Relaxed structures: TiVO4

In TiVO4, every Ti atom was replaced by Mn, Sn or W. Each began in the structure of TiVO4, and the atoms and the lattice relaxed within its symmetry.

TiVO4 (Pmc21), spin-polarized, relaxed in r2SCAN:
{"group": "Pmc2_1", "cell": {"a": 2.947, "b": 4.835, "c": 9.239}, "sites": [["O", "2a", 0, 0.1376, 0.2693], ["O", "2a", 0, 0.4499, 0.4793], ["O", "2b", 0.5, 0.0271, 0.5242], ["O", "2b", 0.5, 0.3656, 0.7397], ["Ti", "2a", 0, 0.1499, 0.6298], ["V", "2b", 0.5, 0.3493, 0.3578]]}

TiVO4 (Pmc21), spin-polarized, relaxed in r2SCAN+rVV10:
{"group": "Pmc2_1", "cell": {"a": 2.942, "b": 4.785, "c": 9.17}, "sites": [["O", "2a", 0, 0.1507, 0.2674], ["O", "2a", 0, 0.4551, 0.4833], ["O", "2b", 0.5, 0.0225, 0.5196], ["O", "2b", 0.5, 0.3517, 0.7417], ["Ti", "2a", 0, 0.1404, 0.6285], ["V", "2b", 0.5, 0.3591, 0.3594]]}

MnVO4 (Pmc21), spin-polarized, relaxed in PBEsol:
{"group": "Pmc2_1", "cell": {"a": 2.819, "b": 4.762, "c": 9.198}, "sites": [["Mn", "2a", 0, 0.2038, 0.6336], ["O", "2a", 0, 0.0869, 0.2746], ["O", "2a", 0, 0.4524, 0.4738], ["O", "2b", 0.5, 0.0423, 0.5319], ["O", "2b", 0.5, 0.4036, 0.7306], ["V", "2b", 0.5, 0.3038, 0.3556]]}

MnVO4 (Pmc21), spin-polarized, relaxed in r2SCAN+rVV10:
{"group": "Pmc2_1", "cell": {"a": 2.842, "b": 4.711, "c": 9.187}, "sites": [["Mn", "2a", 0, 0.1972, 0.6326], ["O", "2a", 0, 0.0973, 0.273], ["O", "2a", 0, 0.4566, 0.4762], ["O", "2b", 0.5, 0.037, 0.5298], ["O", "2b", 0.5, 0.3914, 0.7319], ["V", "2b", 0.5, 0.3103, 0.3566]]}

VSnO4 (Pmc21), spin-polarized, relaxed in PBEsol:
{"group": "Pmc2_1", "cell": {"a": 3.054, "b": 4.971, "c": 9.632}, "sites": [["O", "2a", 0, 0.1173, 0.2791], ["O", "2a", 0, 0.4457, 0.4621], ["O", "2b", 0.5, 0.0473, 0.5208], ["O", "2b", 0.5, 0.3995, 0.7388], ["Sn", "2a", 0, 0.189, 0.6386], ["V", "2b", 0.5, 0.3134, 0.3606]]}

VSnO4 (Pmc21), spin-polarized, relaxed in r2SCAN+rVV10:
{"group": "Pmc2_1", "cell": {"a": 3.066, "b": 4.857, "c": 9.487}, "sites": [["O", "2a", 0, 0.1502, 0.2731], ["O", "2a", 0, 0.4596, 0.473], ["O", "2b", 0.5, 0.037, 0.5129], ["O", "2b", 0.5, 0.3638, 0.7446], ["Sn", "2a", 0, 0.1645, 0.6346], ["V", "2b", 0.5, 0.3392, 0.3619]]}

VWO4 (Pmc21), spin-polarized, relaxed in PBEsol:
{"group": "Pmc2_1", "cell": {"a": 2.825, "b": 5.019, "c": 9.58}, "sites": [["O", "2a", 0, 0.1213, 0.2635], ["O", "2a", 0, 0.4519, 0.4839], ["O", "2b", 0.5, 0.0298, 0.5104], ["O", "2b", 0.5, 0.3874, 0.7328], ["V", "2b", 0.5, 0.3251, 0.3686], ["W", "2a", 0, 0.1664, 0.6408]]}

VWO4 (Pmc21), spin-polarized, relaxed in r2SCAN+rVV10:
{"group": "Pmc2_1", "cell": {"a": 2.869, "b": 4.949, "c": 9.54}, "sites": [["O", "2a", 0, 0.143, 0.2575], ["O", "2a", 0, 0.4519, 0.4899], ["O", "2b", 0.5, 0.0201, 0.5084], ["O", "2b", 0.5, 0.3615, 0.735], ["V", "2b", 0.5, 0.3374, 0.3705], ["W", "2a", 0, 0.1511, 0.6387]]}

VWO4 (Pmc21), held on the lattice of TiVO4, spin-polarized, relaxed in r2SCAN:
{"group": "Pmc2_1", "cell": {"a": 2.947, "b": 4.836, "c": 9.238}, "sites": [["O", "2a", 0, 0.1699, 0.2549], ["O", "2a", 0, 0.4593, 0.4954], ["O", "2b", 0.5, 0.0151, 0.5027], ["O", "2b", 0.5, 0.3339, 0.7381], ["V", "2b", 0.5, 0.3558, 0.3729], ["W", "2a", 0, 0.1347, 0.6361]]}

VWO4 (Pmc21), held on the lattice of TiVO4, spin-polarized, relaxed in PBEsol:
{"group": "Pmc2_1", "cell": {"a": 2.892, "b": 4.862, "c": 9.271}, "sites": [["O", "2a", 0, 0.1611, 0.2595], ["O", "2a", 0, 0.4658, 0.493], ["O", "2b", 0.5, 0.0202, 0.5006], ["O", "2b", 0.5, 0.3498, 0.7371], ["V", "2b", 0.5, 0.3524, 0.3731], ["W", "2a", 0, 0.1401, 0.6368]]}

VWO4 (Pmc21), held on the lattice of TiVO4, spin-polarized, relaxed in r2SCAN+rVV10:
{"group": "Pmc2_1", "cell": {"a": 2.941, "b": 4.786, "c": 9.171}, "sites": [["O", "2a", 0, 0.1811, 0.2542], ["O", "2a", 0, 0.4636, 0.4986], ["O", "2b", 0.5, 0.0117, 0.499], ["O", "2b", 0.5, 0.3242, 0.7393], ["V", "2b", 0.5, 0.3636, 0.3742], ["W", "2a", 0, 0.1268, 0.6348]]}
